Trigonal SrCuBi from first principles

The starting structure is a calculated one from the Alexandria database (agm003061954).

How was it computed?
r2SCAN: meta-GGA DFT (our DFT code), gave the structure
PBEsol: plane-wave DFT (our DFT code), relaxed for itself
PET-OMat-S: machine-learned potential, relaxed for itself

Computing times, on virtual CPUs of a shared AMD EPYC server
Method | k-points | One run
r2SCAN (our DFT code) | 10×10×10 | 2.4 min on 2 CPUs
r2SCAN (VASP) | 10×10×10 | not given
PBEsol (our DFT code) | 10×10×10 | 2.1 min on 1 CPU
r2SCAN+SOC (our DFT code) | 10×10×10 | 4.3 min on 2 CPUs
HSE06 (our DFT code) | 10×10×10 | 2.1 min on 16 CPUs
PET-OMat-S | n/a | under 1 s on 1 CPU
One run is the wall time to compute the 6-atom cell from scratch, at fixed geometry with those k-points, plus any analysis of its bands, orbitals and charges, which differs between methods.

The density of states is a broadened average over interpolated bands, and can be 20% or more from the value at the Fermi level itself.

Where are the atoms?
Trigonal, R3m (No. 160, hexagonal axes), with a = 4.615 Å, c = 27.830 Å
Cu 3a (0, 0, 0.7302), 3a (0, 0, 0.2476)
Sr 3a (0, 0, 0.9998), 3a (0, 0, 0.8369)
Bi 3a (0, 0, 0.5849), 3a (0, 0, 0.4141)

What does the calculation predict?
Property | r2SCAN | PBEsol | PET-OMat-S
Formation energy (eV/atom) | −0.570 | −0.470 | −0.443
Volume per atom (Å³) | 28.52 | 27.49 | 28.96
Bulk modulus (GPa) | n/a | 42 | 35
Density of states at E_F (states/eV per atom) | 0.13 | 0.19 | n/a
Shear modulus (GPa) | n/a | 22 | 20
Debye temperature from elasticity (K) | n/a | 191 | 182
Highest phonon at Γ (cm⁻¹) | n/a | 169 | 150

It has no band gap in r2SCAN. It has none in HSE06 either.

What has been measured?
A sample of this composition has been made, with a cell that fits P63/mmc (Eisenmann et al., 1974).

What is known of its stability?
At 0 K, PBEsol finds no imaginary vibration at the zone centre.